Relaxed structures: CuSe2

In CuSe2, one Cu atom in 8 was replaced by Ag, Cd or In. All runs used one cell of 24 atoms, in which the atoms and the lattice relaxed.

Ag substituting for Cu in CuSe2 (Pnnm), 1 in 8, relaxed in PBEsol (VASP):
{"group": "C2/m", "cell": {"a": 9.985, "b": 15.057, "c": 7.921, "beta": 128.97}, "sites": [["Ag", "2a", 0, 0, 0], ["Cu", "2b", 0, 0.5, 0], ["Cu", "4g", 0, 0.2532, 0], ["Cu", "4h", 0, 0.1267, 0.5], ["Cu", "4h", 0, 0.3747, 0.5], ["Se", "4i", 0.0934, 0.5, 0.3793], ["Se", "4i", 0.1029, 0, 0.4022], ["Se", "8j", 0.0976, 0.25, 0.3836], ["Se", "8j", 0.2127, 0.3751, 0.1159], ["Se", "8j", 0.2216, 0.1338, 0.1223]]}

Cd substituting for Cu in CuSe2 (Pnnm), 1 in 8, relaxed in PBEsol (VASP):
{"group": "C2/m", "cell": {"a": 10.015, "b": 15.117, "c": 7.948, "beta": 128.86}, "sites": [["Cd", "2a", 0, 0, 0], ["Cu", "2b", 0, 0.5, 0], ["Cu", "4g", 0, 0.2549, 0], ["Cu", "4h", 0, 0.1283, 0.5], ["Cu", "4h", 0, 0.3752, 0.5], ["Se", "4i", 0.0915, 0.5, 0.379], ["Se", "4i", 0.1057, 0, 0.4118], ["Se", "8j", 0.0984, 0.25, 0.3844], ["Se", "8j", 0.2125, 0.3761, 0.1166], ["Se", "8j", 0.225, 0.1384, 0.1239]]}

In substituting for Cu in CuSe2 (Pnnm), 1 in 8, relaxed in PBEsol (VASP):
{"group": "C2/m", "cell": {"a": 10.047, "b": 15.119, "c": 7.952, "beta": 128.91}, "sites": [["Cu", "2b", 0, 0.5, 0], ["Cu", "4g", 0, 0.2549, 0], ["Cu", "4h", 0, 0.1294, 0.5], ["Cu", "4h", 0, 0.3755, 0.5], ["In", "2a", 0, 0, 0], ["Se", "4i", 0.0926, 0.5, 0.3818], ["Se", "4i", 0.104, 0, 0.4102], ["Se", "8j", 0.0986, 0.2501, 0.3847], ["Se", "8j", 0.2129, 0.377, 0.1183], ["Se", "8j", 0.2242, 0.1379, 0.1227]]}
